Crystal record: PtPdSe4 (P2/m)

This crystal was modelled from PtPdTe4 (P2/m; itself made from PdTe2 by substitution) by replacing Te by Se.

Method
PBE+D3(BJ): plane-wave DFT, gave the structure

Computing times, on virtual CPUs of a shared Intel Xeon (Granite Rapids) server
Method | k-points | One run
PBE+D3(BJ) | 8×10×6 | 4 min on 1 CPU
One run is the wall time to compute the 6-atom cell from scratch, at fixed geometry with those k-points, plus any analysis of its bands, orbitals and charges, which differs between methods.

The density of states is a broadened average over interpolated bands, and can be 20% or more from the value at the Fermi level itself.

Structure
The crystal is monoclinic (P2/m). Its primitive cell in fractional coordinates:
a, b, c = 4.764, 3.768, 6.535 Å; α, β, γ = 90°, 90.31°, 90°
Pd 0 0.5 0.5
Se 0.2737 0.5 0.8384
Se 0.7342 0 0.6672
Se 0.2658 0 0.3328
Se 0.7263 0.5 0.1616
Pt 0 0 0

Properties
Property | PBE+D3(BJ)
Formation energy (eV/atom) | −0.340
Volume per atom (Å³) | 19.55
Density of states within 0.4 eV of E_F (states/eV per atom) | 0.34

It has no band gap in PBE+D3(BJ).